Orthorhombic AgAuIn2S4 from first principles

This crystal was derived from AgGaS2 (I-42d) by making a 2 + 2 superlattice of Ag and Au (001) planes, then replacing Ga by In.

Structure relaxed by PBEsol in the program VASP. Also run on that structure: the hybrid HSE06 (VASP) and r2SCAN (GPAW). Relaxed separately: the machine-learned potential PET-OMat-S+D3(BJ).

Computing times, on virtual CPUs of a shared Intel Xeon server
Method | k-points | One run
PBEsol (VASP) | 5×5×3 | not given
r2SCAN (GPAW) | 5×5×3 | 20 min on 8 CPUs
HSE06 (VASP) | 3×3×2 | not given
PET-OMat-S+D3(BJ) | n/a | under 1 s on 1 CPU
One run is the wall time to compute the 16-atom cell from scratch, at fixed geometry with those k-points, plus any analysis of its bands, orbitals and charges, which differs between methods. Semilocal runs correct the energies, forces and stresses of HSE06 (VASP) for a coarse k-mesh, and a single run's time leaves them out.

The formation energy's elemental references include the S8 molecule. The HSE06 k-mesh is coarse, which can put its gap about 0.1 eV off.

The crystal is orthorhombic, P2221 (No. 17), with a = 5.760 Å, b = 11.388 Å, c = 5.782 Å. Its sites are S 2b (0.744, 1/2, 0), 2a (0.745, 0, 0), 4e (0.249, 0.7487, 0.002); In 2c (0, 0.6222, 1/4), 2d (1/2, 0.1262, 3/4); Au 2d (1/2, 0.3701, 1/4); Ag 2c (0, 0.1239, 1/4). In has 4 S at 2.48 to 2.49 Å; Ag has 4 S at 2.50 to 2.51 Å; Au has 4 S at 2.46 to 2.50 Å.

At 0 K, PET-OMat-S+D3(BJ) finds it unstable, with imaginary vibration at the zone centre (down to 29i cm⁻¹).

Property | Method and value
Band gap (eV) | PBEsol gives 0.00, HSE06 gives 0.80, r2SCAN gives 0.16
Formation energy (eV/atom) | PBEsol gives −0.359, PET-OMat-S+D3(BJ) gives −0.412
Volume per atom (Å³) | PBEsol gives 23.71, PET-OMat-S+D3(BJ) gives 24.08
Harmonic-mean electron mass (m_e) | HSE06 gives 0.108
Harmonic-mean hole mass (m_e) | HSE06 gives 0.30

It has no band gap in PBEsol.